Relaxed structures: NbWIrO9

In NbWIrO9, every Ir atom was replaced by Ti, V or Mo. Each began in the structure of NbWIrO9, and the atoms and the lattice relaxed within its symmetry.

NbWIrO9 (P3m1), relaxed in PBEsol:
{"group": "P3m1", "cell": {"a": 5.372, "c": 6.629}, "sites": [["Ir", "1b", "1/3", "2/3", 0.4984], ["Nb", "1a", 0, 0, 0.8332], ["O", "3d", 0.0031, 0.5015, 0.3374], ["O", "3d", 0.1704, 0.3407, 0.6587], ["O", "3d", 0.3378, 0.1689, 0.0058], ["W", "1c", "2/3", "1/3", 0.1629]]}

NbWIrO9 (P3m1), relaxed in HSE06:
{"group": "P3m1", "cell": {"a": 5.345, "c": 6.607}, "sites": [["Ir", "1b", "1/3", "2/3", 0.4981], ["Nb", "1a", 0, 0, 0.8316], ["O", "3d", 0.0039, 0.502, 0.3383], ["O", "3d", 0.1708, 0.3415, 0.6583], ["O", "3d", 0.338, 0.169, 0.0063], ["W", "1c", "2/3", "1/3", 0.1613]]}

NbWTiO9 (P3m1), spin-polarized, relaxed in HSE06:
{"group": "P3m1", "cell": {"a": 5.396, "c": 6.976}, "sites": [["Nb", "1a", 0, 0, 0.8793], ["O", "3d", 0.1855, 0.3711, 0.6657], ["O", "3d", 0.3422, 0.1711, 0.0007], ["O", "3d", 0.5021, 0.0041, 0.3215], ["Ti", "1b", "1/3", "2/3", 0.4701], ["W", "1c", "2/3", "1/3", 0.1868]]}

NbWVO9 (P3m1), spin-polarized, relaxed in PBEsol (doubtful):
{"group": "P3m1", "cell": {"a": 5.388, "c": 6.598}, "sites": [["Nb", "1a", 0, 0, 0.8466], ["O", "3d", 0.0057, 0.5028, 0.3298], ["O", "3d", 0.1711, 0.3421, 0.6508], ["O", "3d", 0.3428, 0.1714, 0.9966], ["V", "1b", "1/3", "2/3", 0.5278], ["W", "1c", "2/3", "1/3", 0.1939]]}

NbWVO9 (P3m1), spin-polarized, relaxed in HSE06:
{"group": "P3m1", "cell": {"a": 5.384, "c": 6.648}, "sites": [["Nb", "1a", 0, 0, 0.8442], ["O", "3d", 0.1713, 0.3427, 0.6525], ["O", "3d", 0.3381, 0.169, 0.9989], ["O", "3d", 0.5006, 0.0012, 0.3293], ["V", "1b", "1/3", "2/3", 0.5425], ["W", "1c", "2/3", "1/3", 0.1715]]}

NbWMoO9 (P3m1), spin-polarized, relaxed in PBEsol (doubtful):
{"group": "P3m1", "cell": {"a": 5.443, "c": 6.686}, "sites": [["Mo", "1b", "1/3", "2/3", 0.5249], ["Nb", "1a", 0, 0, 0.8589], ["O", "3d", 0.0015, 0.5008, 0.3255], ["O", "3d", 0.168, 0.3359, 0.6532], ["O", "3d", 0.343, 0.1715, 0.9971], ["W", "1c", "2/3", "1/3", 0.1887]]}

NbWMoO9 (P3m1), spin-polarized, relaxed in HSE06:
{"group": "P3m1", "cell": {"a": 5.433, "c": 6.743}, "sites": [["Mo", "1b", "1/3", "2/3", 0.5299], ["Nb", "1a", 0, 0, 0.8559], ["O", "3d", 0.001, 0.5005, 0.3236], ["O", "3d", 0.1693, 0.3386, 0.6518], ["O", "3d", 0.3398, 0.1699, 0.9957], ["W", "1c", "2/3", "1/3", 0.2012]]}

NbWTiO9 (P3m1), held on the lattice of NbWIrO9, spin-polarized, relaxed in r2SCAN:
{"group": "P3m1", "cell": {"a": 5.375, "c": 6.633}, "sites": [["Nb", "1a", 0, 0, 0.8421], ["O", "3d", 0.0007, 0.5004, 0.3288], ["O", "3d", 0.168, 0.3361, 0.6615], ["O", "3d", 0.3447, 0.1723, 0.9998], ["Ti", "1b", "1/3", "2/3", 0.4991], ["W", "1c", "2/3", "1/3", 0.1883]]}

NbWTiO9 (P3m1), held on the lattice of NbWIrO9, spin-polarized, relaxed in PBEsol (doubtful):
{"group": "P3m1", "cell": {"a": 5.372, "c": 6.628}, "sites": [["Nb", "1a", 0, 0, 0.8346], ["O", "3d", 0.0013, 0.5006, 0.3296], ["O", "3d", 0.1676, 0.3353, 0.6614], ["O", "3d", 0.3423, 0.1712, 0.0014], ["Ti", "1b", "1/3", "2/3", 0.5045], ["W", "1c", "2/3", "1/3", 0.1837]]}

NbWTiO9 (P3m1), held on the lattice of NbWIrO9, spin-polarized, relaxed in HSE06:
{"group": "P3m1", "cell": {"a": 5.345, "c": 6.607}, "sites": [["Nb", "1a", 0, 0, 0.8445], ["O", "3d", 0.0022, 0.5011, 0.3275], ["O", "3d", 0.1677, 0.3353, 0.662], ["O", "3d", 0.3431, 0.1716, 0.0005], ["Ti", "1b", "1/3", "2/3", 0.4915], ["W", "1c", "2/3", "1/3", 0.1938]]}
